Relaxed structures: TaNbO5

One point defect at a time was put into TaNbO5: Nb-on-Ta antisite (5-fold site); Ta vacancy (7-fold site). The perfect cell has 28 atoms. Its lattice was held, and the atoms relaxed.

A neutral Nb-on-Ta antisite (5-fold site) in TaNbO5 (Pmm2), 28-atom cell, relaxed in PBE (GPAW):
28
Lattice="-3.8471 0 -6.2437 3.8471 0 -6.2437 0 -7.3781 0" pbc="T T T"
O 0 0 -11.757
O 0 -5.207 -10.385
O 0 -2.171 -10.385
Ta 0 0 -9.641
Nb 0 -3.689 -9.228
O -1.912 -3.689 -8.999
O 1.912 -3.689 -8.999
O 0 -6.144 -8.052
O 0 -1.234 -8.052
O 0 -3.689 -7.118
Nb 0 -5.521 -6.297
Nb 0 -1.857 -6.297
O -1.926 -5.356 -6.088
O 1.926 -5.356 -6.088
O -1.926 -2.022 -6.088
O 1.926 -2.022 -6.088
O 0 0 -5.516
O 0 -5.214 -4.143
O 0 -2.165 -4.143
O -1.925 0 -3.527
O 1.925 0 -3.527
Ta 0 0 -3.414
Ta 0 -3.689 -2.958
O 0 -6.14 -1.814
O 0 -1.238 -1.814
O 0 -3.689 -0.881
Nb 0 -5.531 -0.054
Nb 0 -1.848 -0.054
